Relaxed structures: Ta4V

Films of Ta4V with (010) faces were cut to different thicknesses. Each has the bulk's composition, and bare surfaces. Indices refer to the conventional cell of the ordered crystal (Fmmm). On the cubic axes of the simpler crystal in which V and Ta aren't told apart, (010) is of the type {110}. The in-plane lattice was held at the bulk's, and all atoms relaxed.

The (010) surface of Ta4V (Fmmm), 4.6 Å film, relaxed in PBEsol (Quantum ESPRESSO):
10
Lattice="11.3392 -0.0001 0 -0.4644 3.2118 0 0 0 15.3032" pbc="T T F"
Ta 2.15 0.311 6.561
Ta 6.698 0.968 6.573
Ta 4.177 2.243 6.573
Ta 8.725 2.901 6.561
V -0.232 1.606 6.767
V 0 0 8.537
Ta 4.409 0.637 8.73
Ta 8.957 1.295 8.742
Ta 1.918 1.917 8.742
Ta 6.466 2.574 8.73

The (010) surface of Ta4V (Fmmm), 6.9 Å film, relaxed in PBEsol (Quantum ESPRESSO):
15
Lattice="11.3392 -0.0001 0 -0.4644 3.2118 0 0 0 17.6065" pbc="T T F"
Ta 2.111 0.305 6.541
Ta 6.697 0.968 6.54
Ta 4.178 2.244 6.54
Ta 8.764 2.907 6.541
V -0.232 1.606 6.804
V 0 0 8.803
Ta 4.424 0.64 8.803
Ta 8.954 1.294 8.803
Ta 1.921 1.917 8.803
Ta 6.451 2.572 8.803
V -0.232 1.606 10.803
Ta 2.111 0.305 11.065
Ta 6.697 0.968 11.066
Ta 4.178 2.244 11.066
Ta 8.764 2.907 11.065

The (010) surface of Ta4V (Fmmm), 9.2 Å film, relaxed in PBEsol (Quantum ESPRESSO):
20
Lattice="11.3392 -0.0001 0 -0.4644 3.2118 0 0 0 19.9097" pbc="T T F"
Ta 2.092 0.303 6.579
Ta 6.701 0.969 6.559
Ta 4.173 2.243 6.559
Ta 8.782 2.909 6.579
V -0.232 1.606 6.867
V 0 0 8.84
Ta 4.417 0.639 8.786
Ta 8.977 1.298 8.803
Ta 1.898 1.914 8.803
Ta 6.458 2.573 8.786
Ta 2.13 0.308 11.106
Ta 6.69 0.967 11.124
V -0.232 1.606 11.07
Ta 4.185 2.245 11.124
Ta 8.745 2.904 11.106
V 0 0 13.043
Ta 9.015 1.303 13.331
Ta 1.86 1.908 13.331
Ta 4.406 0.637 13.351
Ta 6.469 2.575 13.351
